Fe4SnGe7 (Amm2)

The starting structure is that of FeGe2 (I4/mcm), with 1/8 of the Ge replaced by Sn in one ordered arrangement.

GPAW relaxed the cell in PBEsol, with GPAW's PBE PAW data sets, plane waves to 550 eV, Gaussian smearing of 0.1 eV. A copy was also relaxed with the machine-learned potential SevenNet-l3i5.

Computing times, on virtual CPUs of a shared server
Method | k-points | One run
PBEsol (GPAW) | 7×6×6 | 2.7 min on 8 CPUs
SevenNet-l3i5 | n/a | under 1 s on 1 CPU
One run is the wall time to compute the 12-atom cell from scratch, at fixed geometry with those k-points, plus any analysis of its bands, orbitals and charges, which differs between methods.

The density of states is a broadened average over interpolated bands, and can be 20% or more from the value at the Fermi level itself. Bulk Fe4SnGe7 was computed with parallel spins. At its relaxed geometry under PBEsol, one antiparallel start ends about 130 meV per magnetic atom higher, and no other order was tried.

The crystal is orthorhombic (Amm2). Its primitive cell in extended XYZ format, in Å:
12
Lattice="0 0 4.9304 -5.9099 -0.0001 0 0.0566 -5.9096 0" pbc="T T T"
Fe -2.91 -0.022 1.212
Fe -2.91 -0.022 3.718
Fe 0.006 -2.91 3.718
Fe 0.006 -2.91 1.212
Ge -3.817 -3.853 0
Ge -4.96 -0.924 0
Ge -3.863 -2.034 2.465
Ge -0.986 -0.996 2.465
Ge -1.996 -3.883 2.465
Ge -0.876 -4.968 0
Ge -2.009 -2.028 0
Sn -4.952 -5 2.465

Property | PBEsol | SevenNet-l3i5
Formation energy (eV/atom) | −0.134 | −0.059
Spin moment per atom (μB) | 0.38 | n/a
Volume per atom (Å³) | 14.35 | 15.11
Density of states within 0.4 eV of E_F (states/eV per atom) | 0.55 | n/a

It has no band gap in PBEsol, and the states at the Fermi level are mainly Fe d.

At 0 K, SevenNet-l3i5 finds it unstable, with imaginary vibration at the zone centre (down to 67i cm⁻¹).